Relaxed structures: In4Te2SeS

In strained In4Te2SeS, one Te atom in 8 (site 1 of 2) was replaced by P or Bi. All runs used one cell of 32 atoms, in which the atoms and the lattice normal to the strained plane relaxed.

In4Te2SeS (P3m1), under -1% of biaxial strain in the (0001) plane (on the ordered crystal's own axes), relaxed in PBE+D3(BJ) (VASP):
{"group": "P3m1", "cell": {"a": 4.097, "c": 16.992}, "sites": [["In", "1b", "1/3", "2/3", 0.0903], ["In", "1b", "1/3", "2/3", 0.926], ["In", "1c", "2/3", "1/3", 0.4202], ["In", "1c", "2/3", "1/3", 0.5841], ["S", "1a", 0, 0, 0.1529], ["Se", "1b", "1/3", "2/3", 0.6583], ["Te", "1a", 0, 0, 0.8368], ["Te", "1b", "1/3", "2/3", 0.3314]]}

P substituting for Te (site 1 of 2) in In4Te2SeS (P3m1), under -1% of biaxial strain in the (0001) plane (on the ordered crystal's own axes), 1 in 8, spin-polarized, relaxed in PBE+D3(BJ) (VASP):
{"group": "P3m1", "cell": {"a": 8.193, "c": 16.671}, "sites": [["In", "1a", 0, 0, 0.0916], ["In", "1a", 0, 0, 0.9243], ["In", "1b", "1/3", "2/3", 0.4214], ["In", "1b", "1/3", "2/3", 0.5889], ["In", "3d", 0.3337, 0.1669, 0.5871], ["In", "3d", 0.3338, 0.1669, 0.42], ["In", "3d", 0.5008, 0.0016, 0.0872], ["In", "3d", 0.5145, 0.029, 0.9192], ["P", "1c", "2/3", "1/3", 0.8415], ["S", "1c", "2/3", "1/3", 0.1545], ["S", "3d", 0.1675, 0.335, 0.1528], ["Se", "1a", 0, 0, 0.6616], ["Se", "3d", 0.501, 0.002, 0.6629], ["Te", "1a", 0, 0, 0.33], ["Te", "3d", 0.001, 0.5005, 0.3301], ["Te", "3d", 0.168, 0.336, 0.8361]]}

Bi substituting for Te (site 1 of 2) in In4Te2SeS (P3m1), under -1% of biaxial strain in the (0001) plane (on the ordered crystal's own axes), 1 in 8, spin-polarized, relaxed in PBE+D3(BJ) (VASP):
{"group": "P3m1", "cell": {"a": 8.193, "c": 17.084}, "sites": [["Bi", "1c", "2/3", "1/3", 0.8158], ["In", "1a", 0, 0, 0.0909], ["In", "1a", 0, 0, 0.9273], ["In", "1b", "1/3", "2/3", 0.4191], ["In", "1b", "1/3", "2/3", 0.5819], ["In", "3d", 0.3317, 0.1659, 0.5831], ["In", "3d", 0.333, 0.1665, 0.42], ["In", "3d", 0.5007, 0.0014, 0.0919], ["In", "3d", 0.5106, 0.0213, 0.9284], ["S", "1c", "2/3", "1/3", 0.1562], ["S", "3d", 0.1663, 0.3327, 0.1537], ["Se", "1a", 0, 0, 0.6583], ["Se", "3d", 0.0006, 0.5003, 0.6568], ["Te", "1a", 0, 0, 0.3315], ["Te", "3d", 0.1688, 0.3376, 0.8409], ["Te", "3d", 0.5003, 0.0007, 0.3316]]}
